Trigonal Cu4Rh2Al9 from first principles

Cu4Rh2Al9 was built from Cu2Al3 (P-3m1) by replacing 33.3% of the Cu by Rh in an ordered pattern.

Structure relaxed by r2SCAN in the program VASP. Relaxed separately: PBEsol (VASP) and the machine-learned potential PET-OMat-S.

Computing times, on virtual CPUs of a shared Intel Xeon server
Method | k-points | One run
r2SCAN (VASP) | 6×6×6 | not given
r2SCAN (GPAW) | 6×6×6 | 4.8 min on 8 CPUs
PBEsol (VASP) | 6×6×6 | not given
PET-OMat-S | n/a | under 1 s on 1 CPU
One run is the wall time to compute the 15-atom cell from scratch, at fixed geometry with those k-points, plus any analysis of its bands, orbitals and charges, which differs between methods.

The density of states is a broadened average over interpolated bands, and can be 20% or more from the value at the Fermi level itself.

The crystal is trigonal (R3). Its primitive cell in fractional coordinates:
a, b, c = 6.487, 6.487, 6.487 Å; α, β, γ = 67.28°, 67.28°, 67.28°
Al 0.0068 0.0068 0.0078
Al 0.3411 0.3401 0.3401
Al 0.6735 0.6744 0.6734
Al 0.5466 0.8799 0.2133
Al 0.8804 0.2137 0.5471
Al 0.2131 0.5464 0.8798
Al 0.1158 0.7909 0.4442
Al 0.4575 0.1109 0.7825
Al 0.7776 0.4492 0.1242
Rh 0.3811 0.7144 0.0478
Rh 0.7127 0.046 0.3794
Cu 0.0481 0.3815 0.7148
Cu 0.2761 0.9527 0.617
Cu 0.6193 0.2837 0.9427
Cu 0.9503 0.6094 0.286

Property | Method and value
Formation energy (eV/atom) | r2SCAN gives −0.517, PBEsol gives −0.472, PET-OMat-S gives −0.472
Volume per atom (Å³) | r2SCAN gives 14.87, PBEsol gives 14.83, PET-OMat-S gives 15.19
Bulk modulus (GPa) | PET-OMat-S gives 114
Density of states within 0.4 eV of E_F (states/eV per atom) | r2SCAN gives 0.21, PBEsol gives 0.23

It has no band gap in r2SCAN, and the states at the Fermi level are mainly Rh d, Cu d and Al p.

At 0 K, PET-OMat-S finds no imaginary vibration at the zone centre. Its r2SCAN energy of mixing from Cu2Al3 and Rh2Al3 in the P-3m1 structure is −92 meV/atom.